Monoclinic GaTaS2Se2 from first principles

This crystal was derived from GaVS2Se2 (Pm; itself made from SnSe2 by substitution) by replacing V by Ta.

Structure relaxed by PBE+D3(BJ) in the program GPAW. Also run on that structure: the hybrid HSEsol (VASP) and r2SCAN+rVV10 (VASP).

Computing times, on virtual CPUs of a shared server
Method | k-points | One run
PBE+D3(BJ) (GPAW) | 7×11×6 | 2.4 min on 4 CPUs
r2SCAN+rVV10 (VASP) | 7×11×6 | not given
HSEsol (VASP) | 4×6×3 | not given
One run is the wall time to compute the 6-atom cell from scratch, at fixed geometry with those k-points, plus any analysis of its bands, orbitals and charges, which differs between methods.

The formation energy's elemental references include the S8 molecule.

The crystal is monoclinic (Pm). Its primitive cell in POSCAR format:
GaTaS2Se2
1.0
0.1693 0 -5.8252
0 3.5038 0
6.4524 0 -0.2599
S Ta Ga Se
2 1 1 2
Direct
0.7284 0 0.6481
0.7711 0.5 0.1696
0.9558 0.5 0.492
0.0427 0 0.0365
0.2307 0.5 0.808
0.2712 0 0.3457

Ta has 3 S at 2.38 to 2.41 and 3 Se at 2.66 to 2.68 Å; Ga has 2 S at 2.47 and 3 Se at 2.48 to 2.49 Å.

Property | Method and value
Band gap (eV) | PBE+D3(BJ) gives 0.02, HSEsol gives 0.48, r2SCAN+rVV10 gives 0.19
Formation energy (eV/atom) | PBE+D3(BJ) gives −0.706
Volume per atom (Å³) | PBE+D3(BJ) gives 21.92